Relaxed structures: CaNi2Cu4

In CaNi2Cu4, one Ni atom in 8 was replaced by Al, Fe or Au. All runs used one cell of 28 atoms, in which the atoms and the lattice relaxed.

CaNi2Cu4 (I4/mmm), relaxed in HSE06:
{"group": "I4/mmm", "cell": {"a": 6.287, "c": 4.873}, "sites": [["Ca", "2a", 0, 0, 0], ["Cu", "8h", 0.1959, 0.1959, 0.5], ["Ni", "4d", 0, 0.5, 0.25]]}

Al substituting for Ni in CaNi2Cu4 (I4/mmm), 1 in 8, relaxed in r2SCAN:
{"group": "I-42m", "cell": {"a": 8.853, "c": 9.61}, "sites": [["Al", "2b", 0, 0, 0.5], ["Ca", "8i", 0.2499, 0.2499, 0.6248], ["Cu", "16j", 0.0536, 0.2489, 0.8754], ["Cu", "16j", 0.0564, 0.254, 0.373], ["Ni", "2a", 0, 0, 0], ["Ni", "4c", 0, 0.5, 0], ["Ni", "4d", 0, 0.5, 0.25], ["Ni", "4e", 0, 0, 0.2511]]}

Al substituting for Ni in CaNi2Cu4 (I4/mmm), 1 in 8, relaxed in PBEsol:
{"group": "I-42m", "cell": {"a": 8.809, "c": 9.562}, "sites": [["Al", "2b", 0, 0, 0.5], ["Ca", "8i", 0.25, 0.25, 0.1248], ["Cu", "16j", 0.0534, 0.2489, 0.8753], ["Cu", "16j", 0.0563, 0.254, 0.373], ["Ni", "2a", 0, 0, 0], ["Ni", "4c", 0, 0.5, 0], ["Ni", "4d", 0, 0.5, 0.25], ["Ni", "4e", 0, 0, 0.2511]]}

Fe substituting for Ni in CaNi2Cu4 (I4/mmm), 1 in 8, spin-polarized, relaxed in r2SCAN:
{"group": "I-42m", "cell": {"a": 8.854, "c": 9.571}, "sites": [["Ca", "8i", 0.2499, 0.2499, 0.6254], ["Cu", "16j", 0.0535, 0.249, 0.8752], ["Cu", "16j", 0.0558, 0.2535, 0.3745], ["Fe", "2b", 0, 0, 0.5], ["Ni", "2a", 0, 0, 0], ["Ni", "4c", 0, 0.5, 0], ["Ni", "4d", 0, 0.5, 0.25], ["Ni", "4e", 0, 0, 0.2529]]}

Fe substituting for Ni in CaNi2Cu4 (I4/mmm), 1 in 8, spin-polarized, relaxed in PBEsol:
{"group": "I-42m", "cell": {"a": 8.793, "c": 9.523}, "sites": [["Ca", "8i", 0.2498, 0.2498, 0.1257], ["Cu", "16j", 0.0535, 0.2492, 0.875], ["Cu", "16j", 0.0551, 0.2522, 0.3754], ["Fe", "2b", 0, 0, 0.5], ["Ni", "2a", 0, 0, 0], ["Ni", "4c", 0, 0.5, 0], ["Ni", "4d", 0, 0.5, 0.25], ["Ni", "4e", 0, 0, 0.253]]}

Au substituting for Ni in CaNi2Cu4 (I4/mmm), 1 in 8, relaxed in r2SCAN:
{"group": "I-42m", "cell": {"a": 8.836, "c": 9.758}, "sites": [["Au", "2b", 0, 0, 0.5], ["Ca", "8i", 0.2453, 0.2453, 0.6211], ["Cu", "16j", 0.0518, 0.2482, 0.877], ["Cu", "16j", 0.0595, 0.2566, 0.3656], ["Ni", "2a", 0, 0, 0], ["Ni", "4c", 0, 0.5, 0], ["Ni", "4d", 0, 0.5, 0.25], ["Ni", "4e", 0, 0, 0.241]]}

Au substituting for Ni in CaNi2Cu4 (I4/mmm), 1 in 8, relaxed in PBEsol:
{"group": "I-42m", "cell": {"a": 8.792, "c": 9.7}, "sites": [["Au", "2b", 0, 0, 0.5], ["Ca", "8i", 0.2459, 0.2459, 0.6217], ["Cu", "16j", 0.0518, 0.2484, 0.8768], ["Cu", "16j", 0.0587, 0.2563, 0.3668], ["Ni", "2a", 0, 0, 0], ["Ni", "4c", 0, 0.5, 0], ["Ni", "4d", 0, 0.5, 0.25], ["Ni", "4e", 0, 0, 0.2415]]}

Au substituting for Ni in CaNi2Cu4 (I4/mmm), 1 in 8, relaxed in HSE06:
{"group": "I-42m", "cell": {"a": 8.938, "c": 9.879}, "sites": [["Au", "2b", 0, 0, 0.5], ["Ca", "8i", 0.2457, 0.2457, 0.6218], ["Cu", "16j", 0.0515, 0.248, 0.8769], ["Cu", "16j", 0.0588, 0.2567, 0.3668], ["Ni", "2a", 0, 0, 0], ["Ni", "4c", 0, 0.5, 0], ["Ni", "4d", 0, 0.5, 0.25], ["Ni", "4e", 0, 0, 0.2419]]}
